NbTiAl10 (R-3)

This crystal was built from NbMoAl10 (R-3; itself made from MoAl5 by substitution) by replacing Mo by Ti.

Structure relaxed by r2SCAN in the program VASP. Relaxed separately: the machine-learned potential PET-OMAD-S.

Computing times, on virtual CPUs of a shared Intel Xeon server
Method | k-points | One run
r2SCAN (VASP) | 7×7×7 | not given
r2SCAN (GPAW) | 7×7×7 | 13 min on 8 CPUs
TPSS (VASP) | 7×7×7 | not given
PET-OMAD-S | n/a | under 1 s on 1 CPU
One run is the wall time to compute the 12-atom cell from scratch, at fixed geometry with those k-points, plus any analysis of its bands, orbitals and charges, which differs between methods.

The density of states is a broadened average over interpolated bands, and can be 20% or more from the value at the Fermi level itself.

Formation energy (eV/atom): r2SCAN gives −0.242, PET-OMAD-S gives −0.225
Volume per atom (Å³): r2SCAN gives 15.95, PET-OMAD-S gives 15.86
Bulk modulus (GPa): PET-OMAD-S gives 94
Density of states within 0.4 eV of E_F (states/eV per atom): r2SCAN gives 0.44

It has no band gap in r2SCAN, and the states at the Fermi level are mainly Ti d and Nb d.

At 0 K, PET-OMAD-S finds no imaginary vibration in a supercell of 48 atoms.

The crystal is trigonal (R-3). Its primitive cell in extended XYZ format, in Å:
12
Lattice="-4.991 0 0 2.4955 4.3223 0 0 2.8815 -8.8738" pbc="T T T"
Al -2.495 4.322 -8.798
Al 0.848 4.358 -2.223
Al -3.344 2.846 -6.651
Al -2.495 4.322 -4.52
Al -0.793 4.326 -6.651
Al 0 2.882 -0.075
Al -1.703 2.878 -2.223
Al 0 2.882 -4.354
Al 1.641 5.795 -6.651
Al -4.136 1.409 -2.223
Nb 0 0 0
Ti -2.495 1.441 -4.437